Relaxed structures: InGaAs2

In InGaAs2, every As atom was replaced by P or Sb. Each began in the structure of InGaAs2, and the atoms and the lattice relaxed within its symmetry.

InGaP2 (P-4m2), held on the lattice of InGaAs2, relaxed in r2SCAN:
{"group": "P-4m2", "cell": {"a": 4.153, "c": 5.919}, "sites": [["Ga", "1b", 0.5, 0.5, 0], ["In", "1d", 0, 0, 0.5], ["P", "2g", 0, 0.5, 0.2302]]}
